Relaxed structures: V6NO

In V6NO, every V atom was replaced by Fe, Zr, Sn or Hf. Each began in the structure of V6NO, and the atoms and the lattice relaxed within its symmetry.

V6NO (R-3), relaxed in PBEsol:
{"group": "R-3", "cell": {"a": 4.765, "c": 13.535}, "sites": [["N", "3b", 0, 0, 0.5], ["O", "3a", 0, 0, 0], ["V", "18f", 0.0028, 0.3411, 0.917]]}

Fe6NO (R-3), spin-polarized, relaxed in PBEsol:
{"group": "R-3", "cell": {"a": 4.625, "c": 12.654}, "sites": [["Fe", "18f", 0.0062, 0.6569, 0.916], ["N", "3b", 0, 0, 0.5], ["O", "3a", 0, 0, 0]]}

Zr6NO (R-3), relaxed in HSE06:
{"group": "R-3", "cell": {"a": 5.633, "c": 15.696}, "sites": [["N", "3b", 0, 0, 0.5], ["O", "3a", 0, 0, 0], ["Zr", "18f", 0.0033, 0.6554, 0.2493]]}

Sn6NO (R-3), unstable to distortion according to a learned potential, relaxed in PBEsol:
{"group": "R-3", "cell": {"a": 5.801, "c": 17.397}, "sites": [["N", "3b", 0, 0, 0.5], ["O", "3a", 0, 0, 0], ["Sn", "18f", 0.006, 0.3243, 0.2495]]}

Hf6NO (R-3), relaxed in PBEsol:
{"group": "R-3", "cell": {"a": 5.515, "c": 15.362}, "sites": [["Hf", "18f", 0.0037, 0.3428, 0.2496], ["N", "3b", 0, 0, 0.5], ["O", "3a", 0, 0, 0]]}

Hf6NO (R-3), relaxed in HSE06:
{"group": "R-3", "cell": {"a": 5.573, "c": 15.491}, "sites": [["Hf", "18f", 0.004, 0.3453, 0.2495], ["N", "3b", 0, 0, 0.5], ["O", "3a", 0, 0, 0]]}

Sn6NO (R-3), held on the lattice of V6NO, relaxed in PBEsol:
{"group": "R-3", "cell": {"a": 4.765, "c": 13.534}, "sites": [["N", "3b", 0, 0, 0.5], ["O", "3a", 0, 0, 0], ["Sn", "18f", 0.0017, 0.6947, 0.25]]}

Sn6NO (R-3), held on the lattice of V6NO, relaxed in r2SCAN:
{"group": "R-3", "cell": {"a": 4.786, "c": 13.655}, "sites": [["N", "3b", 0, 0, 0.5], ["O", "3a", 0, 0, 0], ["Sn", "18f", 0.0015, 0.6937, 0.25]]}

Sn6NO (R-3), held on the lattice of V6NO, relaxed in HSE06:
{"group": "R-3", "cell": {"a": 4.735, "c": 13.61}, "sites": [["N", "3b", 0, 0, 0.5], ["O", "3a", 0, 0, 0], ["Sn", "18f", 0.0016, 0.6934, 0.2501]]}
